Relaxed structures: Cu2CdGeSe3Te

In Cu2CdGeSe3Te, every Cu atom was replaced by Li or Au. Each began in the structure of Cu2CdGeSe3Te, and the atoms and the lattice relaxed within its symmetry.

Cu2CdGeSe3Te (Cm), relaxed in PBEsol (GPAW):
{"group": "Cm", "cell": {"a": 8.264, "b": 8.239, "c": 6.938, "beta": 125.83}, "sites": [["Cd", "2a", 0.0064, 0.5, 0.5222], ["Cu", "4b", 0.4974, 0.2632, 0.9992], ["Ge", "2a", 0.0201, 0, 0.5163], ["Se", "2a", 0.1124, 0, 0.2431], ["Se", "4b", 0.1431, 0.2321, 0.7845], ["Te", "2a", 0.1324, 0.5, 0.2286]]}
